Relaxed structures: AcGaF6

In AcGaF6 at 8 GPa, every Ga atom was replaced by Al, Sc or In. Each began in the structure of AcGaF6, and the atoms and the lattice relaxed at 8 GPa within its symmetry.

AcGaF6 (R-3m), at 8 GPa, relaxed in r2SCAN (our DFT code):
{"group": "R-3m", "cell": {"a": 6.991, "c": 6.814}, "sites": [["Ac", "3b", 0, 0, 0.5], ["F", "18h", 0.0924, 0.5462, 0.8366], ["Ga", "3a", 0, 0, 0]]}

AcGaF6 (R-3m), at 8 GPa, relaxed in optB86b-vdW (VASP):
{"group": "R-3m", "cell": {"a": 6.996, "c": 6.836}, "sites": [["Ac", "3b", 0, 0, 0.5], ["F", "18h", 0.0911, 0.5455, 0.8384], ["Ga", "3a", 0, 0, 0]]}

AcGaF6 (R-3m), at 8 GPa, relaxed in r2SCAN+D3(BJ)-ATM+SOC (our DFT code):
{"group": "R-3m", "cell": {"a": 6.978, "c": 6.803}, "sites": [["Ac", "3b", 0, 0, 0.5], ["F", "18h", 0.0921, 0.5461, 0.8366], ["Ga", "3a", 0, 0, 0]]}

AcAlF6 (R-3m), at 8 GPa, relaxed in r2SCAN (our DFT code):
{"group": "R-3m", "cell": {"a": 6.911, "c": 6.676}, "sites": [["Ac", "3b", 0, 0, 0.5], ["Al", "3a", 0, 0, 0], ["F", "18h", 0.0973, 0.5486, 0.8289]]}

AcAlF6 (R-3m), at 8 GPa, relaxed in PBEsol (our DFT code):
{"group": "R-3m", "cell": {"a": 6.888, "c": 6.645}, "sites": [["Ac", "3b", 0, 0, 0.5], ["Al", "3a", 0, 0, 0], ["F", "18h", 0.0963, 0.5482, 0.8307]]}

AcAlF6 (R-3m), at 8 GPa, relaxed in optB86b-vdW (VASP):
{"group": "R-3m", "cell": {"a": 6.913, "c": 6.687}, "sites": [["Ac", "3b", 0, 0, 0.5], ["Al", "3a", 0, 0, 0], ["F", "18h", 0.096, 0.548, 0.8302]]}

AcAlF6 (R-3m), at 8 GPa, relaxed in r2SCAN+D3(BJ)-ATM+SOC (our DFT code):
{"group": "R-3m", "cell": {"a": 6.898, "c": 6.664}, "sites": [["Ac", "3b", 0, 0, 0.5], ["Al", "3a", 0, 0, 0], ["F", "18h", 0.097, 0.5485, 0.829]]}

AcScF6 (R-3m), at 8 GPa, relaxed in r2SCAN (our DFT code):
{"group": "R-3m", "cell": {"a": 7.061, "c": 7.117}, "sites": [["Ac", "3b", 0, 0, 0.5], ["F", "18h", 0.0862, 0.5431, 0.8454], ["Sc", "3a", 0, 0, 0]]}

AcScF6 (R-3m), at 8 GPa, relaxed in PBEsol (our DFT code):
{"group": "R-3m", "cell": {"a": 7.021, "c": 7.078}, "sites": [["Ac", "3b", 0, 0, 0.5], ["F", "18h", 0.0858, 0.5429, 0.8462], ["Sc", "3a", 0, 0, 0]]}

AcScF6 (R-3m), at 8 GPa, relaxed in optB86b-vdW (VASP):
{"group": "R-3m", "cell": {"a": 7.058, "c": 7.122}, "sites": [["Ac", "3b", 0, 0, 0.5], ["F", "18h", 0.0852, 0.5426, 0.8459], ["Sc", "3a", 0, 0, 0]]}

AcScF6 (R-3m), at 8 GPa, relaxed in r2SCAN+D3(BJ)-ATM+SOC (our DFT code):
{"group": "R-3m", "cell": {"a": 7.047, "c": 7.106}, "sites": [["Ac", "3b", 0, 0, 0.5], ["F", "18h", 0.0859, 0.543, 0.8455], ["Sc", "3a", 0, 0, 0]]}

AcInF6 (R-3m), at 8 GPa, relaxed in r2SCAN (our DFT code):
{"group": "R-3m", "cell": {"a": 7.083, "c": 7.283}, "sites": [["Ac", "3b", 0, 0, 0.5], ["F", "18h", 0.0845, 0.5423, 0.8521], ["In", "3a", 0, 0, 0]]}

AcInF6 (R-3m), at 8 GPa, relaxed in PBEsol (our DFT code):
{"group": "R-3m", "cell": {"a": 7.045, "c": 7.266}, "sites": [["Ac", "3b", 0, 0, 0.5], ["F", "18h", 0.084, 0.542, 0.8539], ["In", "3a", 0, 0, 0]]}

AcInF6 (R-3m), at 8 GPa, relaxed in optB86b-vdW (VASP):
{"group": "R-3m", "cell": {"a": 7.078, "c": 7.314}, "sites": [["Ac", "3b", 0, 0, 0.5], ["F", "18h", 0.0837, 0.5419, 0.8538], ["In", "3a", 0, 0, 0]]}

AcInF6 (R-3m), at 8 GPa, relaxed in r2SCAN+D3(BJ)-ATM+SOC (our DFT code):
{"group": "R-3m", "cell": {"a": 7.068, "c": 7.274}, "sites": [["Ac", "3b", 0, 0, 0.5], ["F", "18h", 0.0843, 0.5421, 0.8522], ["In", "3a", 0, 0, 0]]}
